Relaxed structures: CuAlS2

A uniaxial stress strained CuAlS2 along [001]. Positive strain is tensile. The atoms and the rest of the lattice relaxed, so that the only stress is the imposed one.

CuAlS2 (I-42d), -2% uniaxial strain along [001], relaxed in PBE (GPAW):
{"group": "I-42d", "cell": {"a": 5.391, "c": 10.359}, "sites": [["Al", "4b", 0, 0, 0.5], ["Cu", "4a", 0, 0, 0], ["S", "8d", 0.2425, 0.25, 0.625]]}

CuAlS2 (I-42d), -1% uniaxial strain along [001], relaxed in PBE (GPAW):
{"group": "I-42d", "cell": {"a": 5.369, "c": 10.465}, "sites": [["Al", "4b", 0, 0, 0.5], ["Cu", "4a", 0, 0, 0], ["S", "8d", 0.2426, 0.25, 0.625]]}

CuAlS2 (I-42d), +1% uniaxial strain along [001], relaxed in PBE (GPAW):
{"group": "I-42d", "cell": {"a": 5.328, "c": 10.676}, "sites": [["Al", "4b", 0, 0, 0.5], ["Cu", "4a", 0, 0, 0], ["S", "8d", 0.2428, 0.25, 0.625]]}

CuAlS2 (I-42d), +2% uniaxial strain along [001], relaxed in PBE (GPAW):
{"group": "I-42d", "cell": {"a": 5.308, "c": 10.782}, "sites": [["Al", "4b", 0, 0, 0.5], ["Cu", "4a", 0, 0, 0], ["S", "8d", 0.2429, 0.25, 0.625]]}

CuAlS2 (I-42d), +2% uniaxial strain along [001], other dimensions held, relaxed in PBE (GPAW):
{"group": "I-42d", "cell": {"a": 5.348, "c": 10.782}, "sites": [["Al", "4b", 0, 0, 0.5], ["Cu", "4a", 0, 0, 0], ["S", "8d", 0.2421, 0.25, 0.625]]}
